Computed properties of HfCoNiSi2 (Cmme)

HfCoNiSi2 was derived from HfCoNiSi2 (Cccm; itself made from HfNi2Si2 by substitution) by rearranging the Co and Ni atoms into a pattern of space group Cmme.

Structure relaxed by PBEsol in the program Quantum ESPRESSO. Also run on that structure: r2SCAN (GPAW). Relaxed separately: the machine-learned potential MACE-MPA-0.

Computing times, on virtual CPUs of a shared server
Method | k-points | One run
PBEsol (Quantum ESPRESSO) | 7×7×6 | 4.4 min on 8 CPUs
r2SCAN (GPAW) | 7×7×6 | not given
MACE-MPA-0 | n/a | under 1 s on 1 CPU
One run is the wall time to compute the 10-atom cell from scratch, at fixed geometry with those k-points, plus any analysis of its bands, orbitals and charges, which differs between methods.

The density of states is a broadened average over interpolated bands, and can be 20% or more from the value at the Fermi level itself. The properties listed below are for a state with no moment on Co or Ni.

The crystal is orthorhombic (Cmme). Its primitive cell in POSCAR format:
HfCoNiSi2
1.0
2.6134 -4.8069 0.0041
2.6134 4.8069 0.0041
-0.0081 0 5.2076
Si Co Ni Hf
4 2 2 2
Direct
0.3841 0.123 0.9975
0.623 0.8841 0.9975
0.8841 0.623 0.5025
0.123 0.3841 0.5025
0.5036 0.5036 0.75
0.0036 0.0036 0.75
0.5036 0.5036 0.25
0.0036 0.0036 0.25
0.0036 0.5036 0.9966
0.5036 0.0036 0.5034

Property | Method and value
Formation energy (eV/atom) | PBEsol gives −0.813, MACE-MPA-0 gives −0.765
Volume per atom (Å³) | PBEsol gives 13.08, MACE-MPA-0 gives 13.57
Bulk modulus (GPa) | MACE-MPA-0 gives 172
Density of states within 0.4 eV of E_F (states/eV per atom) | PBEsol gives 0.58, r2SCAN gives 0.53

It has no band gap in PBEsol, and the states at the Fermi level are mainly Co d and Ni d.

At 0 K, MACE-MPA-0 finds no imaginary vibration in a supercell of 80 atoms.